Relaxed structures: LaZnIn

In LaZnIn, one In atom in 8 was replaced by Ag, Cd or Sn. All runs used one cell of 24 atoms, in which the atoms and the lattice relaxed.

LaZnIn (P63mc), relaxed in HSE06:
{"group": "P6_3mc", "cell": {"a": 4.796, "c": 7.826}, "sites": [["In", "2b", "1/3", "2/3", 0.7239], ["La", "2a", 0, 0, 0.0006], ["Zn", "2b", "1/3", "2/3", 0.2973]]}

Ag substituting for In in LaZnIn (P63mc), 1 in 8, relaxed in r2SCAN:
24
Lattice="-4.764 -0.0111 -7.8146 4.764 -0.0111 -7.8146 -4.764 -8.2497 -0.0122" pbc="T T T"
La -4.764 -8.249 -11.692
La -2.445 -4.126 -11.702
Zn -7.129 -6.872 -10.117
Zn -2.399 -6.872 -10.117
Zn 0 -2.769 -10.109
Zn -4.764 -2.788 -10.047
Ag -4.764 -5.521 -9.801
In 0 -5.516 -9.621
In -2.382 -1.387 -9.535
In 2.382 -1.387 -9.535
La -4.764 -8.132 -7.89
La -7.069 -4.204 -7.885
La -2.459 -4.204 -7.885
La 0 -8.24 -7.822
Zn 0 -5.483 -6.31
Zn -2.361 -1.401 -6.327
Zn 2.361 -1.401 -6.327
Zn -4.764 -5.503 -5.832
In 0 -2.758 -5.771
In -7.158 -6.892 -5.659
In -2.37 -6.892 -5.659
In -4.764 -2.738 -5.632
La -2.319 -4.115 -3.888
La 0 -0.066 -3.909

Ag substituting for In in LaZnIn (P63mc), 1 in 8, relaxed in PBEsol:
24
Lattice="-4.7329 -0.0125 -7.5704 4.7329 -0.0125 -7.5704 -4.7329 -8.1915 -0.0134" pbc="T T T"
La -4.733 -8.205 -11.316
La -2.431 -4.084 -11.344
Zn -7.088 -6.83 -9.817
Zn -2.378 -6.83 -9.817
Zn 0 -2.751 -9.761
Zn -4.733 -2.763 -9.71
Ag -4.733 -5.482 -9.538
In 0 -5.476 -9.391
In -2.359 -1.38 -9.232
In 2.359 -1.38 -9.232
La 0 -8.17 -7.585
La -4.733 -8.046 -7.644
La -7.013 -4.196 -7.647
La -2.453 -4.196 -7.647
Zn 0 -5.448 -6.075
Zn -2.349 -1.392 -6.127
Zn 2.349 -1.392 -6.127
In 0 -2.739 -5.641
In -7.118 -6.849 -5.476
In -2.348 -6.849 -5.476
Zn -4.733 -5.464 -5.535
In -4.733 -2.713 -5.474
La -2.302 -4.072 -3.773
La 0 -0.084 -3.799

Ag substituting for In in LaZnIn (P63mc), 1 in 8, relaxed in HSE06:
24
Lattice="-4.797 -0.0137 -7.7748 4.797 -0.0137 -7.7748 -4.797 -8.3083 -0.0148" pbc="T T T"
La -4.797 -8.327 -11.657
La -2.459 -4.148 -11.655
Zn -7.174 -6.925 -10.062
Zn -2.42 -6.925 -10.062
Zn -4.797 -2.817 -9.956
Zn 0 -2.791 -10.039
Ag -4.797 -5.566 -9.79
In 0 -5.563 -9.615
In -2.398 -1.396 -9.496
In 2.398 -1.396 -9.496
La -4.797 -8.204 -7.859
La -7.141 -4.227 -7.854
La -2.453 -4.227 -7.854
La 0 -8.293 -7.802
Zn 0 -5.53 -6.252
Zn -2.38 -1.41 -6.281
Zn 2.38 -1.41 -6.281
In 0 -2.781 -5.752
Zn -4.797 -5.545 -5.694
In -7.206 -6.941 -5.638
In -2.388 -6.941 -5.638
In -4.797 -2.761 -5.627
La -2.338 -4.134 -3.881
La 0 -0.081 -3.902

Cd substituting for In in LaZnIn (P63mc), 1 in 8, relaxed in r2SCAN:
24
Lattice="-4.7657 -0.0009 -7.8788 4.7657 -0.0009 -7.8788 -4.7657 -8.2529 -0.0011" pbc="T T T"
La 0 -0.001 -15.75
La -4.766 -8.246 -11.798
La -2.397 -4.129 -11.802
Zn -7.143 -6.872 -10.208
Zn -2.388 -6.872 -10.208
Zn -4.766 -2.76 -10.208
Zn 0 -2.755 -10.217
Cd -4.766 -5.503 -9.688
In 0 -5.509 -9.636
In -2.387 -1.373 -9.636
In 2.387 -1.373 -9.636
La -4.766 -8.215 -7.892
La -7.117 -4.146 -7.89
La -2.414 -4.146 -7.89
Zn -4.766 -5.504 -6.283
Zn 0 -5.499 -6.321
Zn -2.379 -1.378 -6.312
Zn 2.379 -1.378 -6.312
In -7.15 -6.877 -5.698
In -2.382 -6.877 -5.698
In -4.766 -2.753 -5.682
In 0 -2.754 -5.728
La -2.369 -4.128 -3.923
La 0 -0.009 -3.941

Cd substituting for In in LaZnIn (P63mc), 1 in 8, relaxed in PBEsol:
24
Lattice="-4.7332 -0.0027 -7.6352 4.7332 -0.0027 -7.6352 -4.7332 -8.1979 -0.0029" pbc="T T T"
La -4.733 -8.202 -15.27
La -4.733 -8.194 -11.429
La -2.383 -4.103 -11.438
Zn -7.099 -6.83 -9.895
Zn -2.367 -6.83 -9.895
Zn -4.733 -2.739 -9.887
Zn 0 -2.74 -9.897
Cd -4.733 -5.47 -9.398
In 0 -5.473 -9.351
In -2.368 -1.367 -9.339
In 2.368 -1.367 -9.339
La -4.733 -8.16 -7.651
La -7.069 -4.122 -7.653
La -2.397 -4.122 -7.653
Zn -4.733 -5.465 -6.053
Zn 0 -5.463 -6.123
Zn -2.363 -1.372 -6.117
Zn 2.363 -1.372 -6.117
In 0 -2.739 -5.561
In -7.107 -6.833 -5.523
In -2.36 -6.833 -5.523
In -4.733 -2.73 -5.506
La -2.35 -4.1 -3.803
La 0 -0.015 -3.827

Cd substituting for In in LaZnIn (P63mc), 1 in 8, relaxed in HSE06:
24
Lattice="-4.7892 -0.0002 -7.8757 4.7892 -0.0002 -7.8757 -4.7892 -8.293 -0.0003" pbc="T T T"
La -4.789 -8.286 -11.808
La -2.405 -4.149 -11.809
Zn -7.178 -6.905 -10.191
Zn -2.401 -6.905 -10.191
Zn -4.789 -2.772 -10.194
Zn 0 -2.766 -10.202
Cd -4.789 -5.529 -9.666
In 0 -5.535 -9.636
In -2.399 -1.379 -9.639
In 2.399 -1.379 -9.639
La -4.789 -8.264 -7.894
La -7.159 -4.16 -7.891
La -2.42 -4.16 -7.891
Zn -4.789 -5.531 -6.293
Zn 0 -5.529 -6.303
Zn -2.392 -1.382 -6.29
Zn 2.392 -1.382 -6.29
In -7.183 -6.908 -5.699
In -2.396 -6.908 -5.699
In -4.789 -2.768 -5.683
In 0 -2.767 -5.721
La -2.384 -4.149 -3.933
La 0 -0.005 -3.95
La 0 0 -0.004

Sn substituting for In in LaZnIn (P63mc), 1 in 8, relaxed in r2SCAN:
24
Lattice="-4.7717 -0.0002 -7.8509 4.7717 -0.0002 -7.8509 -4.7717 -8.2637 -0.0002" pbc="T T T"
La -4.772 -8.261 -11.768
La -2.4 -4.126 -11.778
Zn -7.19 -6.904 -10.218
Zn -2.353 -6.904 -10.218
Zn 0 -2.756 -10.199
Zn -4.772 -2.72 -10.203
Sn -4.772 -5.509 -9.698
In 0 -5.49 -9.628
In -2.369 -1.388 -9.6
In 2.369 -1.388 -9.6
La 0 -8.256 -7.843
La -4.772 -8.242 -7.83
La -7.146 -4.147 -7.83
La -2.397 -4.147 -7.83
Zn 0 -5.503 -6.261
Zn -2.382 -1.383 -6.276
Zn 2.382 -1.383 -6.276
Zn -4.772 -5.505 -6.078
In -7.167 -6.897 -5.698
In -2.376 -6.897 -5.698
In 0 -2.75 -5.72
In -4.772 -2.739 -5.691
La -2.372 -4.126 -3.927
La 0 -0.014 -3.926

Sn substituting for In in LaZnIn (P63mc), 1 in 8, relaxed in PBEsol:
24
Lattice="-4.7357 0.0001 -7.6317 4.7357 0.0001 -7.6317 -4.7357 -8.2015 0.0001" pbc="T T T"
La -2.375 -4.096 -11.454
La 0 0 -11.443
Zn -7.131 -6.849 -9.922
Zn -2.341 -6.849 -9.922
Zn -4.736 -2.704 -9.912
Zn 0 -2.735 -9.907
Sn -4.736 -5.467 -9.415
In 0 -5.45 -9.362
In -2.353 -1.376 -9.336
In 2.353 -1.376 -9.336
La -4.736 -8.185 -7.614
La 0 -8.194 -7.631
La -7.097 -4.112 -7.616
La -2.375 -4.112 -7.616
Zn 0 -5.463 -6.075
Zn -2.366 -1.371 -6.089
Zn 2.366 -1.371 -6.089
Zn -4.736 -5.464 -5.928
In 0 -2.731 -5.556
In -7.114 -6.844 -5.542
In -2.357 -6.844 -5.542
In -4.736 -2.718 -5.54
La -2.361 -4.096 -3.822
La 0 -0.01 -3.82

Sn substituting for In in LaZnIn (P63mc), 1 in 8, relaxed in r2SCAN+rVV10:
24
Lattice="-4.7529 -0.0001 -7.7798 4.7529 -0.0001 -7.7798 -4.7529 -8.2313 -0.0001" pbc="T T T"
La -2.388 -4.109 -11.674
La 0 0.001 -11.664
Zn -7.16 -6.876 -10.123
Zn -2.346 -6.876 -10.123
Zn -4.753 -2.711 -10.108
Zn 0 -2.745 -10.103
Sn -4.753 -5.487 -9.607
In 0 -5.47 -9.54
In -2.361 -1.381 -9.513
In 2.361 -1.381 -9.513
La -4.753 -8.211 -7.76
La 0 -8.224 -7.775
La -7.12 -4.13 -7.762
La -2.386 -4.13 -7.762
Zn 0 -5.482 -6.2
Zn -2.374 -1.377 -6.216
Zn 2.374 -1.377 -6.216
Zn -4.753 -5.484 -6.03
In 0 -2.74 -5.666
In -7.139 -6.869 -5.645
In -2.367 -6.869 -5.645
In -4.753 -2.729 -5.642
La -2.365 -4.109 -3.894
La 0 -0.014 -3.891

Sn substituting for In in LaZnIn (P63mc), 1 in 8, relaxed in HSE06:
24
Lattice="-4.7936 -0.0002 -7.8246 4.7936 -0.0002 -7.8246 -4.7936 -8.3019 -0.0002" pbc="T T T"
La -2.412 -4.146 -11.75
La -4.794 -8.298 -11.741
Zn -7.222 -6.936 -10.165
Zn -2.365 -6.936 -10.165
Zn -4.794 -2.733 -10.151
Zn 0 -2.769 -10.147
Sn -4.794 -5.535 -9.661
In 0 -5.517 -9.604
In -2.381 -1.393 -9.576
In 2.381 -1.393 -9.576
La -4.794 -8.282 -7.817
La 0 -8.295 -7.829
La -7.18 -4.165 -7.819
La -2.407 -4.165 -7.819
Zn 0 -5.529 -6.222
Zn -2.394 -1.389 -6.234
Zn 2.394 -1.389 -6.234
Zn -4.794 -5.53 -6.035
In -7.2 -6.928 -5.686
In -2.387 -6.928 -5.686
In -4.794 -2.752 -5.677
In 0 -2.764 -5.707
La -2.382 -4.146 -3.926
La 0 -0.014 -3.927
